Relaxed structures: MgMn2SnO6

In MgMn2SnO6, one O atom in 24 (site 1 of 2) was replaced by N or Cl. All runs used one cell of 40 atoms, in which the atoms and the lattice relaxed.

N substituting for O (site 1 of 2) in MgMn2SnO6 (R3), 1 in 24, spin-polarized, relaxed in r2SCAN:
40
Lattice="5.1786 2.9726 -4.654 0.0097 5.9521 4.6693 5.1234 -2.9294 4.6203" pbc="T T T"
O 4.411 1.321 -1.584
O 6.933 3.18 -1.625
O 4.128 4.428 -1.576
Mn 5.171 2.975 -0.636
Mg 7.73 4.488 -0.005
O 3.246 -0.028 0.799
O 8.404 0.001 0.804
O 0.868 1.73 0.752
O 6.092 1.699 0.773
O 3.575 2.851 0.822
O 8.708 2.878 0.811
O 5.846 4.438 0.847
O 3.505 6.121 0.843
O 6.14 7.31 0.836
Mn 2.642 1.482 1.803
Mn 7.734 1.527 1.761
Mn 5.168 5.954 1.801
Sn 5.163 2.966 2.241
O 6.915 0.241 3.042
O 7.032 2.846 3.047
O 9.56 4.693 3.045
O 4.387 -1.605 3.055
N 4.109 1.415 3.106
O 1.844 2.808 3.071
O 4.405 4.67 3.072
O 1.522 5.942 3.087
O 6.677 5.957 3.074
Mn 5.109 0.058 3.964
Mn 2.59 4.468 3.996
Mn 7.752 4.493 3.986
Mg 5.125 -2.912 4.622
Mg 7.718 1.531 4.624
Mg 5.158 5.976 4.646
O 5.82 1.509 5.462
O 3.48 3.179 5.49
O 6.118 4.364 5.479
Mn 5.142 3.018 6.433
Sn 5.14 0.035 6.838
Sn 2.553 4.488 6.865
Sn 7.713 4.512 6.856

N substituting for O (site 1 of 2) in MgMn2SnO6 (R3), 1 in 24, spin-polarized, relaxed in PBEsol:
40
Lattice="5.1695 2.9691 -4.6192 0.0015 5.9385 4.621 5.1123 -2.9342 4.5781" pbc="T T T"
O 4.443 1.374 -1.56
O 6.862 3.181 -1.588
O 4.141 4.367 -1.553
Mn 5.156 2.974 -0.585
Mg 0.007 0.019 0.006
Mg 5.135 0.02 -0.017
Mg 7.716 4.472 -0.015
O 8.366 -0.042 0.742
O 6.057 1.72 0.723
O 3.212 -0.056 0.758
O 0.889 1.72 0.758
O 3.588 2.84 0.766
O 8.725 2.85 0.755
O 5.805 4.39 0.792
O 3.482 6.141 0.789
O 6.157 7.289 0.789
Mn 7.717 1.515 1.708
Mn 5.155 5.941 1.748
Mn 2.627 1.486 1.761
Sn 5.141 2.956 2.268
O 4.419 -1.566 3.04
O 6.852 0.238 3.011
O 7.046 2.888 3.025
O 4.326 4.675 3.045
O 9.478 4.681 3.011
O 6.685 5.88 3.044
N 4.09 1.373 3.055
O 1.866 2.859 3.056
O 1.544 5.865 3.063
Mn 5.096 0.064 3.959
Mn 2.576 4.459 4.015
Mn 7.73 4.479 3.991
Mg 7.694 1.517 4.571
O 5.78 1.456 5.352
O 3.446 3.203 5.393
O 6.132 4.337 5.387
Mn 5.125 2.997 6.338
Sn 5.124 0.021 6.808
Sn 7.691 4.491 6.832
Sn 2.546 4.48 6.855

Cl substituting for O (site 1 of 2) in MgMn2SnO6 (R3), 1 in 24, spin-polarized, relaxed in r2SCAN:
40
Lattice="5.2615 3.0507 -4.8145 -0.0458 5.9397 4.6596 5.2128 -3.0763 4.7439" pbc="T T T"
O 4.433 1.328 -1.682
O 7.115 3.211 -1.7
O 4.109 4.52 -1.686
Mn 5.243 2.998 -0.903
Mg 2.664 4.468 -0.082
Mg 5.235 -0.004 -0.05
Mg 7.738 4.484 0.001
O 5.9 4.583 0.675
O 3.542 6.162 0.731
O 3.321 -0.066 0.817
O 8.495 -0.076 0.794
O 0.685 1.507 0.845
O 6.186 1.664 0.774
O 3.655 2.855 0.788
O 6.167 7.375 0.761
O 8.743 2.857 0.887
Mn 2.528 1.478 1.687
Mn 5.201 6.065 1.719
Mn 7.824 1.463 1.775
Sn 5.33 3.15 1.971
Sn 10.411 2.939 2.212
O 7.062 2.803 3.002
O 9.667 4.644 2.994
O 4.476 4.687 2.982
O 1.508 5.959 2.974
O 6.719 6.011 2.972
O 7.098 0.101 3.075
O 1.816 2.761 3.062
O 4.436 -1.636 3.265
Cl 4.371 1.421 3.326
Mn 2.602 4.467 3.942
Mn 7.78 4.478 3.907
Mn 5.44 -0.345 4.244
Mg 10.331 5.805 4.56
O 6.013 1.048 5.501
O 6.159 4.277 5.451
O 3.461 3.103 5.566
Mn 5.196 2.897 6.448
Sn 7.768 4.377 6.802
Sn 2.602 4.44 6.915

Cl substituting for O (site 1 of 2) in MgMn2SnO6 (R3), 1 in 24, spin-polarized, relaxed in PBEsol:
40
Lattice="5.208 3.0583 -4.751 -0.0226 5.9336 4.6097 5.2112 -3.0866 4.736" pbc="T T T"
O 4.107 4.467 -1.652
O 4.433 1.379 -1.631
O 6.996 3.203 -1.616
Mn 5.199 3.003 -0.772
Mg 2.633 4.484 -0.074
Mg 5.214 0.007 -0.025
Mg 7.729 4.466 0.035
O 3.696 2.881 0.734
O 5.87 4.578 0.663
O 3.516 6.172 0.732
O 6.18 7.355 0.724
O 3.275 -0.104 0.766
O 8.443 -0.138 0.791
O 0.73 1.521 0.837
O 6.158 1.712 0.759
O 8.812 2.846 0.835
Mn 2.517 1.507 1.624
Mn 5.178 6.067 1.705
Mn 7.804 1.443 1.764
Sn 5.335 3.184 2.032
Sn 10.366 2.943 2.299
O 1.865 2.829 3.039
O 7.087 2.866 3.036
O 9.532 4.63 3.049
O 4.402 4.697 3.003
O 1.51 5.88 2.979
O 6.711 5.949 2.98
O 7.004 0.077 3.144
O 4.468 -1.656 3.222
Cl 4.33 1.321 3.174
Mn 2.593 4.447 3.987
Mn 7.754 4.465 4
Mn 5.369 -0.323 4.28
Mg 10.325 5.795 4.563
O 6.2 4.265 5.399
O 5.956 1.114 5.493
O 3.481 3.111 5.471
Mn 5.193 2.869 6.392
Sn 2.609 4.426 6.895
Sn 7.753 4.351 6.853
